C4H6As10 (P21/c)

This crystal was modelled from C4H6N10 (P21/c) by replacing N by As.

Our DFT code relaxed the cell in r2SCAN+D3(BJ), with our DFT code's soft PAW datasets, plane waves to 500 eV, Gaussian smearing of 0.1 eV. That geometry also served for the hybrid HSE06+D3(BJ) (VASP). A copy was also relaxed with rVV10 (our DFT code).

Computing times, on virtual CPUs of a shared AMD EPYC server
Method | k-points | One run
r2SCAN+D3(BJ) (our DFT code) | 8×2×3 | 1.9 min on 4 CPUs
r2SCAN+D3(BJ) (VASP) | 8×2×3 | not given
rVV10 (our DFT code) | 8×2×3 | 2.8 min on 2 CPUs
r2SCAN (our DFT code) | 8×2×3 | 83 s on 4 CPUs
HISS (our DFT code) | 4×1×2 | 86 s on 4 CPUs
HSE06+D3(BJ) (VASP) | 4×1×2 | not given
One run is the wall time to compute the 40-atom cell from scratch, at fixed geometry with those k-points, plus any analysis of its bands, orbitals and charges, which differs between methods. Semilocal runs correct the energies, forces and stresses of HSE06+D3(BJ) (VASP) for a coarse k-mesh, and a single run's time leaves them out.

An atom moved by 1.2 Å as the cell relaxed, so its bonds may not be those that it was built with. The cell's proportions changed by 26% as it relaxed. The formation energy's elemental references include diamond-cubic C. The HSE06+D3(BJ) k-mesh is coarse, which can put its gap about 0.05 eV off.

{"space_group": "P21/c (No. 14)", "abc_angstrom": [3.991, 15.594, 11.247], "angles": [90, 93.85, 90], "sites": [["H", "4e", 0.3816, 0.1755, 0.1903], ["H", "4e", 0.2236, 0.5486, 0.168], ["H", "4e", 0.8569, 0.408, 0.0191], ["C", "4e", 0.2515, 0.8919, 0.1348], ["C", "4e", 0.1348, 0.7116, 0.1396], ["As", "4e", 0.6888, 0.2321, 0.2041], ["As", "4e", 0.5039, 0.3767, 0.2224], ["As", "4e", 0.0003, 0.8047, 0.0498], ["As", "4e", 0.2527, 0.0081, 0.074], ["As", "4e", 0.0436, 0.0994, 0.4044]]}

Property | Method and value
Band gap (eV) | r2SCAN+D3(BJ) gives 0.42, HSE06+D3(BJ) gives 0.72, rVV10 gives 0.25
Formation energy (eV/atom) | r2SCAN+D3(BJ) gives 0.488, rVV10 gives 0.486
Volume per atom (Å³) | r2SCAN+D3(BJ) gives 17.46, rVV10 gives 17.99

In r2SCAN+D3(BJ) the gap is direct; the valence edge is mainly As p; the conduction edge is mainly As p.

In r2SCAN+D3(BJ) it is unstable against its elements.